Relaxed structures: CuAlTe2

One point defect at a time was put into CuAlTe2: Cu-on-Al antisite; Al-on-Te antisite; H interstitial. The perfect cell has 28 atoms. Its lattice was held, and the atoms relaxed.

CuAlTe2 (R-3m), relaxed in PBEsol (VASP):
{"group": "R-3m", "cell": {"a": 3.955, "c": 19.252}, "sites": [["Al", "3a", 0, 0, 0], ["Cu", "3b", 0, 0, 0.5], ["Te", "6c", 0, 0, 0.2473]]}

A neutral Cu-on-Al antisite in CuAlTe2 (R-3m), 28-atom cell, relaxed in PBEsol (VASP):
{"group": "R-3", "cell": {"a": 10.465, "c": 19.252}, "sites": [["Al", "18f", 0.0513, 0.8096, 0.6667], ["Cu", "3a", 0, 0, 0], ["Cu", "3b", 0, 0, 0.5], ["Cu", "18f", 0.0423, 0.8031, 0.1688], ["Te", "6c", 0, 0, 0.248], ["Te", "18f", 0.0455, 0.8138, 0.9145], ["Te", "18f", 0.05, 0.8104, 0.4199]]}

A neutral Al-on-Te antisite in CuAlTe2 (R-3m), 28-atom cell, relaxed in PBEsol (VASP):
{"group": "R3", "cell": {"a": 10.465, "c": 19.252}, "sites": [["Al", "3a", 0, 0, 0.4943], ["Al", "3a", 0, 0, 0.714], ["Al", "9b", 0.0518, 0.8083, 0.3784], ["Al", "9b", 0.1408, 0.4304, 0.7126], ["Cu", "3a", 0, 0, 0.2128], ["Cu", "9b", 0.0452, 0.809, 0.8793], ["Cu", "9b", 0.1404, 0.4213, 0.2145], ["Te", "3a", 0, 0, 0.9606], ["Te", "9b", 0.0491, 0.8069, 0.1327], ["Te", "9b", 0.0494, 0.8139, 0.6257], ["Te", "9b", 0.1404, 0.4248, 0.4678], ["Te", "9b", 0.1483, 0.4318, 0.9618]]}

A neutral H interstitial in CuAlTe2 (R-3m), 28-atom cell, relaxed in PBEsol (VASP):
29
Lattice="-1.9777 5.709 -6.4172 -5.933 1.1418 6.4172 3.9553 4.5672 6.4172" pbc="T T T"
Te -2 5.537 -1.546
Al 0.006 6.988 -0.111
Al -7.904 6.837 0.013
Al -3.972 6.806 0.041
Al -1.989 3.289 0.101
Te -0.02 4.734 1.541
Te -1.98 1.072 1.717
Te -3.978 4.522 1.685
Te -5.937 7.983 1.669
Te -1.981 7.975 1.657
Te 1.982 7.995 1.656
H 0.138 3.272 2.676
Cu -3.962 2.243 3.234
Cu -5.946 5.674 3.228
Cu -1.978 5.665 3.214
Cu 1.969 5.75 3.181
Cu -3.955 9.124 3.206
Cu -0.01 9.052 3.253
Cu 0.015 1.911 3.439
Te 1.993 3.476 4.739
Te -3.949 6.816 4.741
Te -5.95 3.386 4.79
Te -1.981 3.379 4.786
Te 0.002 6.804 4.797
Te -1.985 10.24 4.78
Al -3.941 4.542 6.407
Al -0.014 4.54 6.445
Al -1.991 7.968 6.426
Te -1.989 5.701 8.076
